Computed properties of Cu5Co6Ga (Cmmm)

This crystal was derived from Mn5Co6Ga (Cmmm) by replacing Mn by Cu.

How was it computed?
PBEsol: plane-wave DFT, gave the structure
HSE06: hybrid DFT, relaxed for itself
MACE-MPA-0: machine-learned potential, relaxed for itself

Computing times, on virtual CPUs of a shared AMD EPYC server
Method | k-points | One run
PBEsol | 8×8×5 | 2.3 min on 1 CPU
HSEsol | 8×8×5 | 1.9 min on 16 CPUs
HSE06 | 8×8×5 | 2.4 min on 16 CPUs
MACE-MPA-0 | n/a | under 1 s on 1 CPU
PBEsol+DMFT (w2dynamics) | 10×10×6 | not given
One run is the wall time to compute the 12-atom cell from scratch, at fixed geometry with those k-points, plus any analysis of its bands, orbitals and charges, which differs between methods. DMFT's k-points and times are for primitive cells, which can have fewer atoms, and one run covers its bands and all the iterations of its loop.

The cell's proportions changed by 49% as it relaxed. HSE06 tends to make a metal's bands too wide and its moments too large, so a GGA is often nearer to measurement. Bulk Cu5Co6Ga was computed with parallel spins. At its relaxed geometry under PBEsol, one antiparallel start ends within 15 meV per magnetic atom, so the true order is left open.

What does the calculation predict?
Formation energy (eV/atom): PBEsol gives 0.117, MACE-MPA-0 gives 0.112
Spin moment per atom (μB): PBEsol gives 0.78, HSE06 gives 1.01
Volume per atom (Å³): PBEsol gives 11.06, MACE-MPA-0 gives 11.55
Bulk modulus (GPa): PBEsol gives 192, MACE-MPA-0 gives 159

It has no band gap in PBEsol, and the states at the Fermi level are mainly Co d. It has none in HSEsol or HSE06 either. r2SCAN in a DFT program has no result, as it relaxes the crystal to another structure. Dynamical mean-field theory (PBEsol+DMFT in w2dynamics; U = 7.3 eV and J = 0.88 eV on Co d) describes the paramagnet at 600 K. Such results depend on U and J. The paramagnet is a metal whose quasiparticles are damped, so its mass enhancement is rough. It has a mass enhancement of 3.0 and unscreened d moments of up to 1.0 μB.

What is known of its stability?
At 0 K, PBEsol finds no imaginary vibration at the zone centre. In PBEsol it is unstable against its elements.

Where are the atoms?
{"space_group": "Cmmm (No. 65)", "abc_angstrom": [3.486, 10.394, 7.328], "angles": [90, 90, 90], "sites": [["Cu", "2a", 0, 0, 0], ["Cu", "4i", 0, 0.3331, 0], ["Cu", "4j", 0, 0.3315, 0.5], ["Co", "4l", 0, 0.5, 0.2468], ["Co", "8n", 0, 0.1674, 0.2483], ["Ga", "2d", 0, 0, 0.5]]}